Crystal record: NaYTl2Cl6 (R-3)

The starting structure is a calculated one, made by putting other elements into a structure from the Materials Project or the Crystallography Open Database and relaxing it with the learned potential PET-OMat.

Our DFT code relaxed the cell in HSE06, with our DFT code's soft PAW datasets, plane waves to 420 eV, Gaussian smearing of 0.02 eV. That geometry also served for r2SCAN+SOC (our DFT code). A copy was also relaxed with r2SCAN (our DFT code).

Computing times, on virtual CPUs of a shared AMD EPYC server
Method | k-points | One run
HSE06 (our DFT code) | 4×4×4 | 57 s on 2 CPUs
HSE06 (VASP) | 2×2×2 | not given
r2SCAN (our DFT code) | 4×4×4 | 27 s on 1 CPU
r2SCAN+SOC (our DFT code) | 4×4×4 | 29 s on 2 CPUs
HISS (our DFT code) | 2×2×2 | 42 s on 1 CPU
One run is the wall time to compute the 10-atom cell from scratch, at fixed geometry with those k-points, plus any analysis of its bands, orbitals and charges, which differs between methods. Semilocal runs correct the energies, forces and stresses of HSE06 (VASP) for a coarse k-mesh, and a single run's time leaves them out.

Property | HSE06 | r2SCAN | r2SCAN+SOC
Band gap (eV) | 5.31 | 4.63 | 4.41
Formation energy (eV/atom) | −1.860 | −1.984 | n/a
Volume per atom (Å³) | 30.31 | 29.22 | n/a
Harmonic-mean electron mass (m_e) | n/a | 0.686 | 0.876
Harmonic-mean hole mass (m_e) | n/a | n/a | 3.71

In HSE06 the conduction edge is mainly Tl p and Y d. PBEsol in our DFT code disagrees on the harmonic-mean hole mass, giving 5.17 m_e.

At 0 K, PBEsol in our DFT code finds no imaginary vibration at the zone centre.

The crystal is trigonal (R-3). Its primitive cell in JSON:
{"lattice_angstrom": [[3.8007, 2.1944, 6.0561], [-3.8007, 2.1944, 6.0561], [0.0, -4.3887, 6.0561]], "species": ["Na", "Cl", "Cl", "Cl", "Cl", "Cl", "Cl", "Y", "Tl", "Tl"], "fractional": [[0.0, 0.0, 0.0], [0.2717, 0.6671, 0.8156], [0.7283, 0.3329, 0.1844], [0.8156, 0.2717, 0.6671], [0.1844, 0.7283, 0.3329], [0.6671, 0.8156, 0.2717], [0.3329, 0.1844, 0.7283], [0.5, 0.5, 0.5], [0.2666, 0.2666, 0.2666], [0.7334, 0.7334, 0.7334]]}